Relaxed structures: V2O3

In V2O3, every V atom was replaced by Sc, Ru or In. Each began in the structure of V2O3, and the atoms and the lattice relaxed within its symmetry.

Sc2O3 (C2/m), relaxed in r2SCAN (VASP):
{"group": "C2/m", "cell": {"a": 11.859, "b": 3.161, "c": 6.778, "beta": 107.24}, "sites": [["O", "4i", 0.0311, 0.5, 0.2972], ["O", "4i", 0.158, 0, 0.0241], ["O", "4i", 0.2102, 0, 0.646], ["Sc", "4i", 0.1385, 0, 0.322], ["Sc", "4i", 0.1464, 0.5, 0.8253]]}

Ru2O3 (C2/m), relaxed in PBEsol (VASP):
{"group": "C2/m", "cell": {"a": 10.444, "b": 3.052, "c": 6.795, "beta": 102.91}, "sites": [["O", "4i", 0.0316, 0.5, 0.281], ["O", "4i", 0.151, 0, 0.0187], ["O", "4i", 0.1904, 0, 0.6261], ["Ru", "4i", 0.1503, 0, 0.3194], ["Ru", "4i", 0.1524, 0.5, 0.8266]]}

In2O3 (C2/m), relaxed in r2SCAN (VASP):
{"group": "C2/m", "cell": {"a": 12.137, "b": 3.313, "c": 6.876, "beta": 106.27}, "sites": [["In", "4i", 0.1331, 0, 0.3247], ["In", "4i", 0.1487, 0.5, 0.8273], ["O", "4i", 0.0269, 0.5, 0.2975], ["O", "4i", 0.16, 0, 0.0328], ["O", "4i", 0.2072, 0, 0.6445]]}

Ru2O3 (C2/m), held on the lattice of V2O3, relaxed in r2SCAN (VASP):
{"group": "C2/m", "cell": {"a": 10.888, "b": 2.746, "c": 6.826, "beta": 110.4}, "sites": [["O", "4i", 0.0208, 0.5, 0.3083], ["O", "4i", 0.1352, 0, 0.0166], ["O", "4i", 0.1933, 0, 0.623], ["Ru", "4i", 0.1434, 0, 0.3139], ["Ru", "4i", 0.1596, 0.5, 0.8217]]}

Ru2O3 (C2/m), held on the lattice of V2O3, relaxed in PBEsol (VASP):
{"group": "C2/m", "cell": {"a": 10.548, "b": 2.694, "c": 6.862, "beta": 109.39}, "sites": [["O", "4i", 0.0183, 0.5, 0.316], ["O", "4i", 0.1281, 0, 0.0181], ["O", "4i", 0.191, 0, 0.622], ["Ru", "4i", 0.1441, 0, 0.3161], ["Ru", "4i", 0.1621, 0.5, 0.8278]]}
